Relaxed structures: Nb3Mo9S6AsSe17

A second As atom was put on Se sites at different distances from the first, in As-doped NbMo3S2Se6. All runs used one cell of 36 atoms, in which the atoms and the lattice relaxed.

Nb3Mo9S6AsSe17 (P31m), relaxed in r2SCAN+D3(BJ):
{"group": "P31m", "cell": {"a": 5.733, "c": 25.361}, "sites": [["As", "1a", 0, 0, 0.5671], ["Mo", "1a", 0, 0, 0.2466], ["Mo", "1a", 0, 0, 0.7521], ["Mo", "2b", "1/3", "2/3", 0.2466], ["Mo", "2b", "1/3", "2/3", 0.7519], ["Mo", "3c", 0, 0.6674, 0.5022], ["Nb", "3c", 0, 0.6667, 0.9994], ["S", "3c", 0, 0.6663, 0.8108], ["S", "3c", 0, "2/3", 0.1877], ["Se", "1a", 0, 0, 0.067], ["Se", "1a", 0, 0, 0.4373], ["Se", "1a", 0, 0, 0.9317], ["Se", "2b", "1/3", "2/3", 0.067], ["Se", "2b", "1/3", "2/3", 0.4369], ["Se", "2b", "1/3", "2/3", 0.5668], ["Se", "2b", "1/3", "2/3", 0.9317], ["Se", "3c", 0, 0.6667, 0.3123], ["Se", "3c", 0, 0.6679, 0.6863]]}

Nb3Mo9S6AsSe17 (P31m), relaxed in rVV10:
{"group": "P31m", "cell": {"a": 5.82, "c": 25.662}, "sites": [["As", "1a", 0, 0, 0.5675], ["Mo", "1a", 0, 0, 0.2462], ["Mo", "1a", 0, 0, 0.753], ["Mo", "2b", "1/3", "2/3", 0.2462], ["Mo", "2b", "1/3", "2/3", 0.7528], ["Mo", "3c", 0, 0.6678, 0.5016], ["Nb", "3c", 0, 0.6667, 0.9995], ["S", "3c", 0, 0.6664, 0.8117], ["S", "3c", 0, 0.6667, 0.1873], ["Se", "1a", 0, 0, 0.0676], ["Se", "1a", 0, 0, 0.4361], ["Se", "1a", 0, 0, 0.9313], ["Se", "2b", "1/3", "2/3", 0.0676], ["Se", "2b", "1/3", "2/3", 0.4358], ["Se", "2b", "1/3", "2/3", 0.5668], ["Se", "2b", "1/3", "2/3", 0.9313], ["Se", "3c", 0, 0.6667, 0.3125], ["Se", "3c", 0, 0.6678, 0.6866]]}

Nb3Mo9S6As2Se16 (P31m), close pair, relaxed in r2SCAN+D3(BJ):
{"group": "P31m", "cell": {"a": 5.731, "c": 25.334}, "sites": [["As", "2b", "1/3", "2/3", 0.5679], ["Mo", "1a", 0, 0, 0.2466], ["Mo", "1a", 0, 0, 0.7513], ["Mo", "2b", "1/3", "2/3", 0.2466], ["Mo", "2b", "1/3", "2/3", 0.7516], ["Mo", "3c", 0, 0.6667, 0.5031], ["Nb", "3c", 0, 0.6667, 0.9991], ["S", "3c", 0, 0.6667, 0.1877], ["S", "3c", 0, 0.6671, 0.8104], ["Se", "1a", 0, 0, 0.0668], ["Se", "1a", 0, 0, 0.4368], ["Se", "1a", 0, 0, 0.5678], ["Se", "1a", 0, 0, 0.9313], ["Se", "2b", "1/3", "2/3", 0.0668], ["Se", "2b", "1/3", "2/3", 0.4378], ["Se", "2b", "1/3", "2/3", 0.9313], ["Se", "3c", 0, 0.6653, 0.6857], ["Se", "3c", 0, 0.6666, 0.3124]]}

Nb3Mo9S6As2Se16 (P31m), close pair, relaxed in rVV10:
{"group": "P31m", "cell": {"a": 5.815, "c": 25.635}, "sites": [["As", "2b", "1/3", "2/3", 0.5683], ["Mo", "1a", 0, 0, 0.2461], ["Mo", "1a", 0, 0, 0.7524], ["Mo", "2b", "1/3", "2/3", 0.246], ["Mo", "2b", "1/3", "2/3", 0.7526], ["Mo", "3c", 0, 0.6664, 0.5023], ["Nb", "3c", 0, 0.6667, 0.9992], ["S", "3c", 0, 0.6667, 0.1871], ["S", "3c", 0, 0.667, 0.8115], ["Se", "1a", 0, 0, 0.0675], ["Se", "1a", 0, 0, 0.4354], ["Se", "1a", 0, 0, 0.5677], ["Se", "1a", 0, 0, 0.931], ["Se", "2b", "1/3", "2/3", 0.0675], ["Se", "2b", "1/3", "2/3", 0.4364], ["Se", "2b", "1/3", "2/3", 0.931], ["Se", "3c", 0, 0.6655, 0.6861], ["Se", "3c", 0, 0.6666, 0.3125]]}

Nb3Mo9S6As2Se16 (P321), middle pair, relaxed in r2SCAN+D3(BJ):
{"group": "P321", "cell": {"a": 5.727, "c": 25.343}, "sites": [["As", "2d", "1/3", "2/3", 0.5665], ["Mo", "2c", 0, 0, 0.2478], ["Mo", "2d", "1/3", "2/3", 0.2477], ["Mo", "2d", "1/3", "2/3", 0.7524], ["Mo", "3f", 0, 0.6652, 0.5], ["Nb", "3e", 0, 0.6666, 0], ["S", "6g", 0.0002, 0.6669, 0.1888], ["Se", "2c", 0, 0, 0.0677], ["Se", "2c", 0, 0, 0.4347], ["Se", "2d", "1/3", "2/3", 0.0678], ["Se", "2d", "1/3", "2/3", 0.4352], ["Se", "2d", "1/3", "2/3", 0.9322], ["Se", "6g", 0.0008, 0.6666, 0.6865]]}

Nb3Mo9S6As2Se16 (P321), middle pair, relaxed in rVV10:
{"group": "P321", "cell": {"a": 5.808, "c": 25.69}, "sites": [["As", "2d", "1/3", "2/3", 0.5677], ["Mo", "2c", 0, 0, 0.2465], ["Mo", "2d", "1/3", "2/3", 0.2465], ["Mo", "2d", "1/3", "2/3", 0.7536], ["Mo", "3f", 0, 0.6648, 0.5], ["Nb", "3e", 0, 0.6667, 0], ["S", "6g", 0.0001, 0.6668, 0.1876], ["Se", "2c", 0, 0, 0.0682], ["Se", "2c", 0, 0, 0.4342], ["Se", "2d", "1/3", "2/3", 0.0682], ["Se", "2d", "1/3", "2/3", 0.4346], ["Se", "2d", "1/3", "2/3", 0.9318], ["Se", "6g", 0.0006, 0.6666, 0.6872]]}

Nb3Mo9S6As2Se16 (Cm), far pair, relaxed in r2SCAN+D3(BJ):
{"group": "Cm", "cell": {"a": 5.744, "b": 9.95, "c": 25.115, "beta": 90.01}, "sites": [["As", "2a", 0.1663, 0.5, 0.4348], ["As", "2a", 0.4995, 0.5, 0.6856], ["Mo", "2a", 0.1668, 0.5, 0.2484], ["Mo", "2a", 0.1671, 0.5, 0.7521], ["Mo", "2a", 0.4998, 0.5, 0.5002], ["Mo", "4b", 0.0003, 0.3335, 0.5006], ["Mo", "4b", 0.166, 0.1664, 0.7521], ["Mo", "4b", 0.1668, 0.1667, 0.2486], ["Nb", "2a", 0.0003, 0, 0.9992], ["Nb", "4b", 0.4999, 0.1665, 0.9991], ["S", "2a", 0.0005, 0, 0.1892], ["S", "2a", 0.4998, 0.5, 0.8106], ["S", "4b", 0.4997, 0.1667, 0.8107], ["S", "4b", 0.4999, 0.1669, 0.1892], ["Se", "2a", 0.1667, 0.5, 0.0674], ["Se", "2a", 0.1669, 0.5, 0.931], ["Se", "2a", 0.1683, 0.5, 0.5655], ["Se", "2a", 0.4988, 0.5, 0.3148], ["Se", "4b", 0.0008, 0.334, 0.3147], ["Se", "4b", 0.1661, 0.1659, 0.566], ["Se", "4b", 0.1665, 0.1666, 0.931], ["Se", "4b", 0.1667, 0.1667, 0.0674], ["Se", "4b", 0.1671, 0.1669, 0.4352], ["Se", "4b", 0.4997, 0.1666, 0.6861]]}

Nb3Mo9S6As2Se16 (Cm), far pair, relaxed in rVV10:
{"group": "Cm", "cell": {"a": 5.831, "b": 10.101, "c": 25.414, "beta": 90.01}, "sites": [["As", "2a", 0.0005, 0, 0.5661], ["As", "2a", 0.167, 0.5, 0.3144], ["Mo", "2a", 0.0001, 0, 0.7526], ["Mo", "2a", 0.1672, 0.5, 0.4999], ["Mo", "2a", 0.4995, 0.5, 0.247], ["Mo", "4b", 0.0001, 0.3333, 0.7524], ["Mo", "4b", 0.0004, 0.3336, 0.247], ["Mo", "4b", 0.1664, 0.1664, 0.4995], ["Nb", "2a", 0.1664, 0.5, 0.0005], ["Nb", "4b", 0.1665, 0.1667, 0.0007], ["S", "2a", 0.1665, 0.5, 0.8119], ["S", "2a", 0.1666, 0.5, 0.1886], ["S", "4b", 0.1667, 0.1667, 0.1883], ["S", "4b", 0.167, 0.1668, 0.8119], ["Se", "2a", 0.168, 0.5, 0.6856], ["Se", "2a", 0.4985, 0.5, 0.434], ["Se", "2a", 0.4996, 0.5, 0.0693], ["Se", "2a", 0.4998, 0.5, 0.9319], ["Se", "4b", 0.0007, 0.3341, 0.4335], ["Se", "4b", 0.1661, 0.166, 0.6856], ["Se", "4b", 0.1668, 0.1666, 0.3136], ["Se", "4b", 0.4997, 0.1667, 0.9319], ["Se", "4b", 0.4998, 0.1669, 0.5655], ["Se", "4b", 0.5, 0.1666, 0.0693]]}
